Relaxed structures: RuCo2Si6

In RuCo2Si6, every Ru atom was replaced by Ni, Pd or Pt. Each began in the structure of RuCo2Si6, and the atoms and the lattice relaxed within its symmetry.

RuCo2Si6 (P-3m1), unstable to distortion according to a learned potential, relaxed in r2SCAN (our DFT code):
{"group": "P-3m1", "cell": {"a": 3.772, "c": 9.679}, "sites": [["Co", "2d", "1/3", "2/3", 0.3419], ["Ru", "1a", 0, 0, 0], ["Si", "2c", 0, 0, 0.2608], ["Si", "2d", "1/3", "2/3", 0.1117], ["Si", "2d", "1/3", "2/3", 0.5794]]}

RuCo2Si6 (P-3m1), unstable to distortion according to a learned potential, relaxed in rev-vdW-DF2 (VASP):
{"group": "P-3m1", "cell": {"a": 3.795, "c": 9.722}, "sites": [["Co", "2d", "1/3", "2/3", 0.3422], ["Ru", "1a", 0, 0, 0], ["Si", "2c", 0, 0, 0.2607], ["Si", "2d", "1/3", "2/3", 0.1107], ["Si", "2d", "1/3", "2/3", 0.5797]]}

NiCo2Si6 (P-3m1), relaxed in r2SCAN (our DFT code):
{"group": "P-3m1", "cell": {"a": 3.773, "c": 9.199}, "sites": [["Co", "2d", "1/3", "2/3", 0.3321], ["Ni", "1a", 0, 0, 0], ["Si", "2c", 0, 0, 0.2568], ["Si", "2d", "1/3", "2/3", 0.086], ["Si", "2d", "1/3", "2/3", 0.5827]]}

NiCo2Si6 (P-3m1), relaxed in rev-vdW-DF2 (VASP):
{"group": "P-3m1", "cell": {"a": 3.798, "c": 9.248}, "sites": [["Co", "2d", "1/3", "2/3", 0.3322], ["Ni", "1a", 0, 0, 0], ["Si", "2c", 0, 0, 0.257], ["Si", "2d", "1/3", "2/3", 0.0859], ["Si", "2d", "1/3", "2/3", 0.5828]]}

PdCo2Si6 (P-3m1), relaxed in r2SCAN (our DFT code):
{"group": "P-3m1", "cell": {"a": 3.774, "c": 9.868}, "sites": [["Co", "2d", "1/3", "2/3", 0.3405], ["Pd", "1a", 0, 0, 0], ["Si", "2c", 0, 0, 0.2653], ["Si", "2d", "1/3", "2/3", 0.1149], ["Si", "2d", "1/3", "2/3", 0.5739]]}

PdCo2Si6 (P-3m1), relaxed in rev-vdW-DF2 (VASP):
{"group": "P-3m1", "cell": {"a": 3.793, "c": 9.969}, "sites": [["Co", "2d", "1/3", "2/3", 0.3405], ["Pd", "1a", 0, 0, 0], ["Si", "2c", 0, 0, 0.2651], ["Si", "2d", "1/3", "2/3", 0.1147], ["Si", "2d", "1/3", "2/3", 0.5735]]}

PtCo2Si6 (P-3m1), relaxed in r2SCAN (our DFT code):
{"group": "P-3m1", "cell": {"a": 3.799, "c": 9.76}, "sites": [["Co", "2d", "1/3", "2/3", 0.34], ["Pt", "1a", 0, 0, 0], ["Si", "2c", 0, 0, 0.2673], ["Si", "2d", "1/3", "2/3", 0.1115], ["Si", "2d", "1/3", "2/3", 0.5762]]}

PtCo2Si6 (P-3m1), relaxed in rev-vdW-DF2 (VASP):
{"group": "P-3m1", "cell": {"a": 3.809, "c": 9.919}, "sites": [["Co", "2d", "1/3", "2/3", 0.3401], ["Pt", "1a", 0, 0, 0], ["Si", "2c", 0, 0, 0.2671], ["Si", "2d", "1/3", "2/3", 0.1128], ["Si", "2d", "1/3", "2/3", 0.5746]]}
